Relaxed structures: VPtSe3Te

In VPtSe3Te, every Pt atom was replaced by Ti, Mo or Sn. Each began in the structure of VPtSe3Te, and the atoms and the lattice relaxed within its symmetry.

VTiSe3Te (Cm), spin-polarized, relaxed in rev-vdW-DF2 (VASP):
{"group": "Cm", "cell": {"a": 13.868, "b": 3.475, "c": 6.081, "beta": 114.96}, "sites": [["Se", "2a", 0.1218, 0.5, 0.2817], ["Se", "2a", 0.1279, 0, 0.7903], ["Se", "2a", 0.3801, 0, 0.7221], ["Te", "2a", 0.3591, 0.5, 0.1917], ["Ti", "2a", 0.0061, 0.5, 0.517], ["V", "2a", 0.0051, 0, 0.9972]]}

VMoSe3Te (Cm), relaxed in rev-vdW-DF2 (VASP):
{"group": "Cm", "cell": {"a": 13.731, "b": 3.329, "c": 6.138, "beta": 114.66}, "sites": [["Mo", "2a", 0.0119, 0.5, 0.4459], ["Se", "2a", 0.1005, 0.5, 0.9219], ["Se", "2a", 0.1497, 0, 0.4604], ["Se", "2a", 0.3604, 0, 0.0373], ["Te", "2a", 0.3802, 0.5, 0.5718], ["V", "2a", 0.4973, 0.5, 0.0627]]}

VSnSe3Te (Cm), spin-polarized, relaxed in rev-vdW-DF2 (VASP):
{"group": "Cm", "cell": {"a": 13.361, "b": 3.535, "c": 7.023, "beta": 115.0}, "sites": [["Se", "2a", 0.1185, 0.5, 0.2498], ["Se", "2a", 0.3639, 0.5, 0.1749], ["Se", "2a", 0.3848, 0, 0.751], ["Sn", "2a", 0.4952, 0, 0.4787], ["Te", "2a", 0.1449, 0, 0.8377], ["V", "2a", 0.4926, 0.5, 0.0079]]}

VSnSe3Te (Cm), held on the lattice of VPtSe3Te, spin-polarized, relaxed in r2SCAN+D3(BJ) (VASP):
{"group": "Cm", "cell": {"a": 13.145, "b": 3.675, "c": 6.049, "beta": 114.53}, "sites": [["Se", "2a", 0.131, 0.5, 0.9684], ["Se", "2a", 0.1342, 0, 0.4473], ["Se", "2a", 0.3778, 0, 0.0312], ["Sn", "2a", 0.0037, 0.5, 0.5031], ["Te", "2a", 0.3458, 0.5, 0.5427], ["V", "2a", 0.0075, 0, 0.0073]]}

VSnSe3Te (Cm), held on the lattice of VPtSe3Te, spin-polarized, relaxed in rev-vdW-DF2 (VASP):
{"group": "Cm", "cell": {"a": 13.204, "b": 3.635, "c": 6.071, "beta": 115.51}, "sites": [["Se", "2a", 0.1346, 0, 0.4446], ["Se", "2a", 0.1353, 0.5, 0.9778], ["Se", "2a", 0.3778, 0, 0.0232], ["Sn", "2a", 0.0005, 0.5, 0.5026], ["Te", "2a", 0.3418, 0.5, 0.5453], ["V", "2a", 0.01, 0, 0.0065]]}
